Sn3Ti2SSe9 (P3m1)

Sn3Ti2SSe9 was modelled from Hf3Zr2SSe9 (P3m1; itself made from HfSe2 by substitution) by replacing Hf by Sn, then replacing Zr by Ti.

VASP relaxed the cell in r2SCAN+rVV10, with PBE PAW potentials (S, Ti_sv, Se, Sn_d), a 450 eV cutoff, Gaussian smearing of 0.1 eV. That geometry also served for G0W0@HSE06 (VASP). A copy was also relaxed with rev-vdW-DF2 (VASP).

Computing times, on virtual CPUs of a shared AMD EPYC server
Method | k-points | One run
r2SCAN+rVV10 (VASP) | 9×9×1 | 5.2 min on 8 CPUs
rev-vdW-DF2 (VASP) | 9×9×1 | 4.6 min on 4 CPUs
TM (VASP) | 9×9×1 | 5.2 min on 2 CPUs
B3PW91 (VASP) | 5×5×1 | 12 min on 16 CPUs
HSE06 (VASP) | 5×5×1 | 20 min on 16 CPUs
G0W0@HSE06 (VASP) | 3×3×1 | 33 min on 16 CPUs
One run is the wall time to compute the 15-atom cell from scratch, at fixed geometry with those k-points, plus any analysis of its bands, orbitals and charges, which differs between methods.

The G0W0@HSE06 k-mesh misses a band edge, which was reached by a step of 0.17 eV along the r2SCAN+rVV10 bands. The formation energy's elemental references include the S8 molecule.

Band gap (eV): r2SCAN+rVV10 gives 0.19, G0W0@HSE06 gives 0.77, rev-vdW-DF2 gives 0.00
Formation energy (eV/atom): r2SCAN+rVV10 gives −0.775, rev-vdW-DF2 gives −0.647
Volume per atom (Å³): r2SCAN+rVV10 gives 24.47, rev-vdW-DF2 gives 24.16

The hybrid B3PW91 in the program VASP disagrees on the band gap, giving 1.04 eV. evGW0@r2SCAN in the program VASP has no result, as it failed a test of convergence.

The crystal is trigonal (P3m1). Its primitive cell in fractional coordinates:
a, b, c = 3.715, 3.715, 30.71 Å; α, β, γ = 90°, 90°, 120°
S 0.3333 0.6667 0.0511
Se 0.6667 0.3333 0.1482
Se 0.6667 0.3333 0.3431
Se 0.3333 0.6667 0.2429
Se 0.6667 0.3333 0.5509
Se 0.3333 0.6667 0.4482
Se 0.6667 0.3333 0.756
Se 0.3333 0.6667 0.656
Se 0.6667 0.3333 0.9513
Se 0.3333 0.6667 0.8507
Ti 0 0 0.1955
Ti 0 0 0.8034
Sn 0 0 0.0037
Sn 0 0 0.3956
Sn 0 0 0.6034

Ti has 6 Se at 2.59 Å.